Monoclinic BeMg3SeTe3 from first principles

BeMg3SeTe3 was modelled from BeZn3SeTe3 (Cm; itself made from ZnTe by substitution) by replacing Zn by Mg.

Method
We optimised the atoms and lattice with plane-wave r2SCAN in our DFT code, keeping the symmetry. We then ran the hybrid HSE06 (VASP) on the result. For comparison we relaxed it with PBEsol (our DFT code) and the machine-learned potential PET-OMAD-S.

Computing times, on virtual CPUs of a shared AMD EPYC server
Method | k-points | One run
r2SCAN (our DFT code) | 6×4×6 | 1.7 min on 1 CPU
PBEsol (our DFT code) | 6×4×6 | 57 s on 1 CPU
HSE06 (VASP) | 4×2×4 | not given
DD-PBE0 (VASP) | 4×2×4 | not given
PET-OMAD-S | n/a | under 1 s on 1 CPU
One run is the wall time to compute the 8-atom cell from scratch, at fixed geometry with those k-points, plus any analysis of its bands, orbitals and charges, which differs between methods. One run of DD-PBE0 (VASP) leaves out the run for its permittivity.

Spin-orbit coupling is left out of the properties listed below, though the crystal holds Te.

Structure
data_BeMg3SeTe3
_symmetry_space_group_name_H-M 'Cm'
_symmetry_Int_Tables_number 8
_cell_length_a 15.882
_cell_length_b 4.335
_cell_length_c 7.568
_cell_angle_alpha 90
_cell_angle_beta 117.35
_cell_angle_gamma 90
loop_
_atom_site_label
_atom_site_fract_x
_atom_site_fract_y
_atom_site_fract_z
Be1 0.4896 0 0.1466
Mg1 0.244 0 0.5998
Mg2 0.0013 0 0.6697
Mg3 0.7667 0 0.0883
Se1 0.3271 0 0.9888
Te1 0.0458 0 0.352
Te2 0.8086 0 0.4828
Te3 0.5669 0 0.922

Be has 1 Se at 2.29 and 3 Te at 2.51 to 2.58 Å.

Stability
At 0 K, r2SCAN finds no imaginary vibration at the zone centre.

Properties
Property | r2SCAN | HSE06 | PBEsol | PET-OMAD-S
Band gap (eV) | 2.64 | 2.88 | 2.01 | n/a
Formation energy (eV/atom) | −0.949 | n/a | −0.746 | −0.750
Volume per atom (Å³) | 28.92 | n/a | 28.43 | 28.43
Mean static permittivity | 8.0 | n/a | 8.7 | n/a
Bulk modulus (GPa) | n/a | n/a | 42 | 41
Harmonic-mean electron mass (m_e) | 0.276 | n/a | 0.225 | n/a

In r2SCAN the gap is direct; the valence edge is mainly Te p.